Magnetic moments of TbV2B2 (Fddd)

The starting structure is that of CeOs2B2 (Fddd), with Ce replaced by Tb, and Os replaced by V.

Method
VASP relaxed the atoms and the lattice in PBE, with PBE PAW potentials (B, V_pv, Tb_3), a 520 eV cutoff, Gaussian smearing of 0.1 eV and 6×6×6 k-points along the computed cell's own vectors. The spins are collinear and spin–orbit coupling is left out, so no moment has an orbital part. An atom's moment is the part within a sphere round it, so the atoms' moments needn't add up to the cell's.

Computing times, on virtual CPUs of a shared server
Method | k-points | Work | Runs | Total CPU time
PBE (VASP) | 6×6×6 | 1 cell of 10 atoms, relaxed | 7 | 3.2 h
A total includes any relaxation, mostly from another method's geometry, and further runs for band edges, spin states, other properties or references, whose cells and meshes can differ.

The 4f electrons of Tb are frozen in the core, as in Tb³⁺, so no computed moment includes theirs. By Hund's rules the free ion has 9 μB, from spin and orbit together, and a crystal's field can lower that. The PBE formation energy is against the pure elements, each relaxed by the same method, and has no fitted corrections. In a test on known compounds, such values lay typically 0.05 eV per atom from measured enthalpies, and over 0.18 in one case of ten. It doesn't show whether the crystal is stable against other compounds.

Structure
The crystal is orthorhombic, Fddd (No. 70, origin choice 1), with a = 6.682 Å, b = 9.313 Å, c = 9.354 Å. These and the sites are of the conventional cell, and the computed one has 10 atoms.

Element | Site | Position | Spin moment in PBE, without the 4f electrons of Tb (μB)
B | 16f | 0, 0.2942, 0 | 0.00
V | 16g | 0, 0, 0.3789 | 0.00
Tb | 8a | 0, 0, 0 | 0.00

Results
Net spin moment of the 10-atom cell, without the 4f electrons of Tb: PBE gives 0.00 μB
Formation energy: PBE gives −0.139 eV/atom
Volume: PBE gives 14.55 Å³ per atom

In PBE the state given has no atom with a moment of 0.1 μB or more, and no gap or one of under 0.1 eV. Its spins started with sizes of 2.5 μB on V. The crystal was first relaxed from a start with parallel spins, and two other patterns of signs were then tried at that geometry. Both ended with much the same moments as the first. An order that wasn't tried may lie lower. The relaxation kept the symmetry of the atoms and their starting spins. Any distortions of under 0.02 Å were then averaged out.